Relaxed structures: YInN2

Films of YInN2 with (110) faces were cut to different thicknesses. Each has the bulk's composition, and bare surfaces. Indices refer to the conventional cell of the ordered crystal (P4/mmm). On the cubic axes of the simpler crystal in which In and Y aren't told apart, (110) is of the type {100}. The in-plane lattice was held at the bulk's, and all atoms relaxed.

The (110) surface of YInN2 (P4/mmm), 4.8 Å film, relaxed in PBEsol (GPAW):
8
Lattice="4.762 0 0 0 4.7613 0 0 0 15.383" pbc="T T F"
N 0 0 6.516
Y 2.381 0 6.471
In 0 2.381 6.618
N 2.381 2.381 6.628
In 0 0 8.765
N 2.381 0 8.755
N 0 2.381 8.867
Y 2.381 2.381 8.912

The (110) surface of YInN2 (P4/mmm), 7.1 Å film, relaxed in PBEsol (GPAW):
12
Lattice="4.762 0 0 0 4.7613 0 0 0 17.766" pbc="T T F"
Y 2.381 0 6.506
N 2.381 2.381 6.544
N 0 0 6.602
In 0 2.381 6.602
In 0 0 8.883
N 2.381 0 8.883
N 0 2.381 8.883
Y 2.381 2.381 8.883
N 0 0 11.164
In 0 2.381 11.164
N 2.381 2.381 11.222
Y 2.381 0 11.26

The (110) surface of YInN2 (P4/mmm), 9.5 Å film, relaxed in PBEsol (GPAW):
16
Lattice="4.762 0 0 0 4.7613 0 0 0 20.1489" pbc="T T F"
Y 2.381 0 6.491
N 0 0 6.603
In 0 2.381 6.628
N 2.381 2.381 6.568
N 2.381 0 8.83
In 0 0 8.879
N 0 2.381 8.924
Y 2.381 2.381 8.9
N 0 0 11.225
Y 2.381 0 11.249
In 0 2.381 11.269
N 2.381 2.381 11.319
In 0 0 13.521
N 0 2.381 13.546
N 2.381 0 13.58
Y 2.381 2.381 13.658

The (110) surface of YInN2 (P4/mmm), 11.9 Å film, relaxed in PBEsol (GPAW):
20
Lattice="4.762 0 0 0 4.7613 0 0 0 22.5319" pbc="T T F"
Y 2.381 0 6.495
N 0 0 6.615
In 0 2.381 6.628
N 2.381 2.381 6.556
N 2.381 0 8.847
In 0 0 8.895
N 0 2.381 8.925
Y 2.381 2.381 8.891
N 0 0 11.266
Y 2.381 0 11.266
In 0 2.381 11.266
N 2.381 2.381 11.266
In 0 0 13.637
N 0 2.381 13.607
Y 2.381 2.381 13.641
N 2.381 0 13.685
N 0 0 15.917
In 0 2.381 15.904
Y 2.381 0 16.037
N 2.381 2.381 15.976
